Relaxed structures: Y2Bi2Se3Te3

Sheets with different numbers of (100) layers were taken from layered Y2Bi2Se3Te3, stacked as in the bulk. Indices refer to the conventional cell of the ordered crystal (Cm). On the hexagonal axes of the simpler crystal in which Se and Te aren't told apart, (100) is of the type {0001}. Each sheet stands free in vacuum, and its atoms and in-plane lattice relaxed.

A sheet of Y2Bi2Se3Te3 (Cm), 1 layer, relaxed in PBE+D3(BJ) (VASP):
10
Lattice="7.3235 0.0007 0 -0.0004 4.2344 0 0 0 20.2277" pbc="T T F"
Se 4.885 0 6.54
Se 1.235 2.117 6.662
Y 2.506 0 7.927
Y 6.058 2.118 7.853
Se 3.677 2.118 9.758
Te -0.001 0 9.859
Bi 4.816 0 11.786
Bi 1.259 2.117 11.911
Te 6.068 2.118 13.553
Te 2.453 0 13.71

A sheet of Y2Bi2Se3Te3 (Cm), 2 layers, relaxed in PBE+D3(BJ) (VASP):
20
Lattice="7.3253 0.0007 0 -0.0004 4.2345 0 0 0 30.1136" pbc="T T F"
Se 4.88 4.234 6.476
Se 1.234 2.117 6.604
Y 6.055 2.117 7.787
Y 2.504 4.234 7.871
Se 3.679 2.117 9.701
Te 7.316 4.235 9.789
Bi 4.823 4.234 11.735
Bi 1.255 2.117 11.832
Te 6.08 2.117 13.499
Te 2.443 4.234 13.625
Se 3.668 2.117 16.508
Se 0.011 4.234 16.606
Y 4.841 4.234 17.818
Y 1.281 2.117 17.88
Se 2.455 4.234 19.701
Te 6.109 2.117 19.805
Bi 3.599 2.117 21.731
Bi 0.045 4.234 21.86
Te 4.852 4.234 23.494
Te 1.238 2.117 23.657
